Relaxed structures: La2Rh3AuSb4

One point defect at a time was put into La2Rh3AuSb4: Rh-on-Sb antisite (site 3 of 3); Au-on-Sb antisite (site 3 of 3). The perfect cell has 30 atoms. Its lattice was held, and the atoms relaxed.

La2Rh3AuSb4 (P-4m2), relaxed in r2SCAN:
{"group": "P-4m2", "cell": {"a": 4.635, "c": 10.432}, "sites": [["Au", "1b", 0.5, 0.5, 0], ["La", "2g", 0, 0.5, 0.7512], ["Rh", "1a", 0, 0, 0], ["Rh", "2g", 0, 0.5, 0.3845], ["Sb", "1c", 0.5, 0.5, 0.5], ["Sb", "1d", 0, 0, 0.5], ["Sb", "2g", 0, 0.5, 0.1371]]}

La2Rh3AuSb4 (P-4m2), relaxed in PBEsol:
{"group": "P-4m2", "cell": {"a": 4.588, "c": 10.371}, "sites": [["Au", "1b", 0.5, 0.5, 0], ["La", "2g", 0, 0.5, 0.7508], ["Rh", "1a", 0, 0, 0], ["Rh", "2g", 0, 0.5, 0.383], ["Sb", "1c", 0.5, 0.5, 0.5], ["Sb", "1d", 0, 0, 0.5], ["Sb", "2g", 0, 0.5, 0.1369]]}

A neutral Rh-on-Sb antisite (site 3 of 3) in La2Rh3AuSb4 (P-4m2), 30-atom cell, relaxed in r2SCAN:
30
Lattice="4.6353 4.6353 0 -9.2707 4.6353 0 0 0 10.4322" pbc="T T T"
Rh -4.635 4.635 0.076
Sb 2.318 4.635 1.34
Sb -6.953 4.615 1.437
Sb -2.318 4.656 1.437
La -4.634 2.329 2.573
La 0 2.318 2.591
La -4.637 6.941 2.573
Rh 2.318 4.635 3.941
Rh -6.94 4.626 4.019
Rh -2.33 4.644 4.019
Sb -2.329 2.309 5.19
Sb 0.009 4.657 5.181
Sb -6.942 6.962 5.19
Sb -4.644 9.249 5.181
Sb -4.635 4.635 5.285
Sb -2.318 6.953 5.276
Rh 0 2.318 6.341
Rh 0.025 6.927 6.489
Rh -4.66 6.979 6.489
La -2.253 4.588 7.902
La -7.018 4.683 7.902
La 2.318 4.635 7.963
Rh 0 2.318 8.78
Sb -4.589 2.31 9.105
Sb -4.681 6.96 9.105
Rh 0.019 0.218 10.373
Au 2.08 2.273 10.399
Au -2.08 2.362 10.399
Rh -0.019 4.417 10.373
Au -2.318 6.953 10.417

A neutral Rh-on-Sb antisite (site 3 of 3) in La2Rh3AuSb4 (P-4m2), 30-atom cell, relaxed in PBEsol:
30
Lattice="4.5878 4.5878 0 -9.1756 4.5878 0 0 0 10.3708" pbc="T T T"
Rh -4.588 4.588 0.07
Sb 2.294 4.588 1.327
Sb -6.888 4.569 1.427
Sb -2.288 4.607 1.427
La -4.588 2.31 2.565
La 0 2.294 2.585
La -4.587 6.865 2.565
Rh 2.294 4.588 3.894
Rh -6.86 4.574 3.981
Rh -2.316 4.602 3.981
Sb 0.007 4.609 5.14
Sb -4.595 9.154 5.14
Sb -2.307 2.285 5.152
Sb -6.869 6.891 5.152
Sb -4.588 4.588 5.274
Sb -2.294 6.882 5.258
Rh 0 2.294 6.311
Rh 0.032 6.846 6.478
Rh -4.619 6.918 6.478
La -2.221 4.531 7.854
La -6.954 4.644 7.854
La 2.294 4.588 7.898
Rh 0 2.294 8.725
Sb -4.535 2.279 9.063
Sb -4.641 6.897 9.063
Rh 0.019 0.213 10.308
Au -2.063 2.335 10.336
Au 2.063 2.252 10.336
Rh -0.019 4.375 10.308
Au -2.294 6.882 10.355

A neutral Au-on-Sb antisite (site 3 of 3) in La2Rh3AuSb4 (P-4m2), 30-atom cell, relaxed in r2SCAN:
30
Lattice="4.6353 4.6353 0 -9.2707 4.6353 0 0 0 10.4322" pbc="T T T"
Au -2.318 6.953 0.004
Rh -0.092 5.057 0.183
Rh -4.543 8.849 0.183
Sb 2.318 4.635 1.339
Sb -2.373 4.596 1.43
Sb -6.897 4.675 1.43
La 0 2.318 2.453
La -0.006 6.919 2.601
La -4.63 6.987 2.601
Rh -2.305 4.607 4.014
Rh 2.318 4.635 3.954
Rh -6.966 4.664 4.014
Sb -0.02 0.029 5.202
Sb -2.291 2.291 5.219
Sb 2.291 2.344 5.219
Sb -4.635 4.635 5.21
Sb 0.02 4.606 5.202
Sb -2.318 6.953 5.19
Rh 0.007 6.933 6.376
Rh -4.642 6.973 6.376
Rh 0 2.318 6.477
La -2.197 4.567 7.837
La -7.073 4.703 7.837
La 2.318 4.635 7.922
Sb -4.7 2.471 8.916
Sb -4.571 6.8 8.916
Au 0 2.318 9.209
Au -2.444 2.32 10.383
Rh -4.635 4.635 10.406
Au -6.827 6.951 10.383

A neutral Au-on-Sb antisite (site 3 of 3) in La2Rh3AuSb4 (P-4m2), 30-atom cell, relaxed in PBEsol:
30
Lattice="4.5878 4.5878 0 -9.1756 4.5878 0 0 0 10.3708" pbc="T T T"
Au -2.294 6.882 0.017
Rh -0.082 4.944 0.121
Rh -4.506 8.819 0.121
Sb 2.294 4.588 1.324
Sb -6.837 4.619 1.421
Sb -2.339 4.556 1.421
La 0 2.294 2.437
La -4.585 6.909 2.595
La -0.003 6.855 2.595
Rh 2.294 4.588 3.908
Rh -6.899 4.62 3.972
Rh -2.277 4.556 3.972
Sb -0.022 0.037 5.176
Sb -2.261 2.267 5.194
Sb 2.261 2.321 5.194
Sb -4.588 4.588 5.173
Sb 0.022 4.551 5.176
Sb -2.294 6.882 5.153
Rh -4.594 6.902 6.347
Rh 0.006 6.861 6.347
Rh 0 2.294 6.499
La -2.172 4.516 7.791
La -7.004 4.659 7.791
La 2.294 4.588 7.879
Sb -4.665 2.442 8.86
Sb -4.51 6.733 8.86
Au 0 2.294 9.2
Au -2.441 2.305 10.33
Au -6.735 6.871 10.33
Rh -4.588 4.588 10.36
